Crystal record: ScCoBO4 (Pmc21)

The starting structure is that of MgScBO4 (Pmc21), with Mg replaced by Co.

Method
VASP relaxed the atoms and the lattice in PBE+U, with PBE PAW potentials (B, O, Sc_sv, Co), a 520 eV cutoff, Gaussian smearing of 0.05 eV, U = 3.32 eV on Co d and 7×3×3 k-points along the computed cell's own vectors. r2SCAN was run once at that geometry, with no U, from the same starting spins. The spins are collinear and spin–orbit coupling is left out, so no moment has an orbital part. An atom's moment is the part within a sphere round it, so the atoms' moments needn't add up to the cell's. In a test, such moments on V to Ni lay typically 0.2 to 0.4 μB from measured ordered moments. In a test, a search of spin orders like the one below ended with antiparallel spins for three in four known antiferromagnets, and with parallel ones for seven in eight ferromagnets.

Computing times, on virtual CPUs of a shared server
Method | k-points | Work | Runs | Total CPU time
PBE+U (VASP) | 7×3×3 | 1 cell of 28 atoms, relaxed | 6 | 7.2 h
r2SCAN (VASP) | 7×3×3 | 1 cell of 28 atoms, fixed geometry | 1 | 10 h
A total includes any relaxation, mostly from another method's geometry, and further runs for band edges, spin states, other properties or references, whose cells and meshes can differ.

The PBE+U formation energy is against the pure elements, each relaxed by the same method but with no U on Co. It includes the fitted corrections of Wang et al. (2021) that the Materials Project uses: −0.687 eV for each O and −1.638 eV for each Co. In a test on known compounds, such values lay typically 0.05 eV per atom from measured enthalpies, and over 0.18 in one case of ten. It doesn't show whether the crystal is stable against other compounds.

Structure
The crystal is orthorhombic (Pmc21). Its 28-atom cell in fractional coordinates:
a, b, c = 3.265, 9.584, 9.486 Å; α, β, γ = 90°, 90°, 90°
B 0.5 0.1278 0.1712
B 0.5 0.8722 0.6712
B 0 0.3735 0.829
B 0 0.6265 0.329
O 0.5 0.369 0.5088
O 0.5 0.631 0.0088
O 0 0.1333 0.4853
O 0 0.8667 0.9853
O 0.5 0.2568 0.2341
O 0.5 0.7432 0.7341
O 0 0.2413 0.7653
O 0 0.7587 0.2653
O 0.5 0.1154 0.0255
O 0.5 0.8846 0.5255
O 0 0.3868 0.9731
O 0 0.6132 0.4731
O 0.5 0.004 0.251
O 0.5 0.996 0.751
O 0 0.4952 0.7466
O 0 0.5048 0.2466
Sc 0 0.0559 0.8994
Sc 0 0.9441 0.3994
Sc 0 0.6691 0.8906
Sc 0 0.3309 0.3906
Co 0.5 0.4421 0.1015
Co 0.5 0.5579 0.6015
Co 0.5 0.8155 0.1186
Co 0.5 0.1845 0.6186

Spin moments in μB, in the same order of atoms:
PBE+U: 0.00 0.00 0.01 −0.01 0.01 −0.01 0.07 −0.07 0.02 −0.02 0.05 −0.05 0.00 0.00 0.06 −0.06 −0.02 0.02 −0.04 0.04 −0.02 0.02 0.01 −0.01 2.73 −2.73 −2.72 2.72
r2SCAN: 0.00 0.00 0.01 −0.01 0.01 −0.01 0.09 −0.09 0.02 −0.02 0.06 −0.06 0.00 0.00 0.07 −0.07 −0.03 0.03 −0.05 0.05 −0.02 0.02 0.01 −0.01 2.70 −2.70 −2.68 2.68

Results
Net spin moment of the 28-atom cell: PBE+U gives 0.00 μB, r2SCAN gives 0.00 μB
Formation energy: PBE+U gives −2.812 eV/atom
Volume: PBE+U gives 10.60 Å³ per atom

In PBE+U the state given has antiparallel spins that cancel, and a gap at the computed k-points. Its spins started with sizes of 4 μB on Co. The crystal was first relaxed from a start with parallel spins, and two other patterns of signs were then tried at that geometry. The lower lay 10 meV per atom of Co below the first state, so it was relaxed in its turn and is the one given. The first had parallel spins, with a net moment of 12.00 μB for this cell. So small a difference leaves the true order open. The relaxation kept the symmetry of the atoms and their starting spins. Any distortions of under 0.02 Å were then averaged out.